PtCu3Al (Imm2)

The starting structure is that of Cu (Fm-3m), with 1/5 of the Cu replaced by Pt and 1/5 of the Cu replaced by Al in one ordered arrangement.

Our DFT code relaxed the cell in r2SCAN, with our DFT code's soft PAW datasets, plane waves to 500 eV, Gaussian smearing of 0.1 eV. A copy was also relaxed with the hybrid HSE06 (our DFT code), PBEsol (our DFT code) and the machine-learned potential MACE-MPA-0.

Computing times, on virtual CPUs of a shared AMD EPYC server
Method | k-points | One run
r2SCAN (our DFT code) | 13×13×13 | 2.2 min on 1 CPU
r2SCAN (VASP) | 13×13×13 | not given
PBEsol (our DFT code) | 13×13×13 | 87 s on 1 CPU
TM (VASP) | 13×13×13 | not given
r2SCAN+D3(BJ)-ATM (our DFT code) | 13×13×13 | 91 s on 1 CPU
HSE06 (our DFT code) | 11×11×11 | 54 s on 12 CPUs
MACE-MPA-0 | n/a | under 1 s on 1 CPU
One run is the wall time to compute the 5-atom cell from scratch, at fixed geometry with those k-points, plus any analysis of its bands, orbitals and charges, which differs between methods.

HSE06 tends to make a metal's bands too wide and its moments too large, so a GGA is often nearer to measurement. The density of states is a broadened average over interpolated bands, and can be 20% or more from the value at the Fermi level itself. The k-mesh alone can make changes of about 3% in the density of states, so its trend here is hardly resolved.

The crystal is orthorhombic, Imm2 (No. 44), with a = 2.764 Å, b = 3.408 Å, c = 13.522 Å. Its sites are Al 2a (0, 0, 0.0022); Cu 2a (0, 0, 0.6055), 2a (0, 0, 0.1990), 2a (0, 0, 0.7896); Pt 2a (0, 0, 0.4037).

At 0 K, PBEsol finds no imaginary vibration at the zone centre.

Property | r2SCAN | HSE06 | PBEsol | MACE-MPA-0
Formation energy (eV/atom) | −0.362 | −0.409 | −0.340 | −0.348
Volume per atom (Å³) | 12.74 | 13.04 | 12.61 | 13.15
Bulk modulus (GPa) | n/a | n/a | 175 | 149
Density of states at E_F (states/eV per atom) | 0.30 | 0.25 | 0.31 | n/a
Shear modulus (GPa) | n/a | n/a | 65 | 54
Debye temperature from elasticity (K) | n/a | n/a | 350 | 324
Highest phonon at Γ (cm⁻¹) | n/a | n/a | 304 | 283

It has no band gap in r2SCAN. It has none in HSE06 either. The force field EAM has no result, as it relaxes the parent to another structure.